Computed properties of LaZn2GeC (Cmcm)

LaZn2GeC was derived from LaZn2GeN (Cmcm) by replacing N by C.

How was it computed?
We optimised the atoms and lattice with plane-wave r2SCAN in VASP, keeping the symmetry. For comparison we relaxed it with PBEsol (VASP), the machine-learned potential PET-OMAD-S and optPBE-vdW (VASP).

Computing times, on virtual CPUs of a shared Intel Xeon server
Method | k-points | One run
r2SCAN (VASP) | 9×9×5 | not given
r2SCAN (GPAW) | 9×9×5 | 1.7 h on 8 CPUs
PBEsol (VASP) | 9×9×5 | not given
optPBE-vdW (VASP) | 9×9×5 | not given
PET-OMAD-S | n/a | under 1 s on 1 CPU
One run is the wall time to compute the 10-atom cell from scratch, at fixed geometry with those k-points, plus any analysis of its bands, orbitals and charges, which differs between methods.

The formation energy's elemental references include diamond-cubic C. optPBE-vdW is a nonlocal van der Waals functional whose exchange was fitted to molecular dimers. The density of states is a broadened average over interpolated bands, and can be 20% or more from the value at the Fermi level itself.

Where are the atoms?
The crystal is orthorhombic (Cmcm). Its primitive cell in POSCAR format:
LaZn2GeC
1.0
1.975 -6.081 0
1.975 6.081 0
0 0 7.2996
C Zn Ge La
2 4 2 2
Direct
0 0 0
0 0 0.5
0.8428 0.1572 0.0623
0.1572 0.8428 0.9377
0.1572 0.8428 0.5623
0.8428 0.1572 0.4377
0.2668 0.7332 0.25
0.7332 0.2668 0.75
0.5446 0.4554 0.25
0.4554 0.5446 0.75

What is known of its stability?
At 0 K, PET-OMAD-S finds a vibration that is very soft or unstable.

What does the calculation predict?
Property | Method and value
Formation energy (eV/atom) | r2SCAN gives −0.179, PBEsol gives −0.095, PET-OMAD-S gives −0.075, optPBE-vdW gives −0.131
Volume per atom (Å³) | r2SCAN gives 17.53, PBEsol gives 17.04, PET-OMAD-S gives 17.01, optPBE-vdW gives 18.15
Bulk modulus (GPa) | PET-OMAD-S gives 89
Density of states within 0.4 eV of E_F (states/eV per atom) | r2SCAN gives 0.38, PBEsol gives 0.39, optPBE-vdW gives 0.41

It has no band gap in r2SCAN.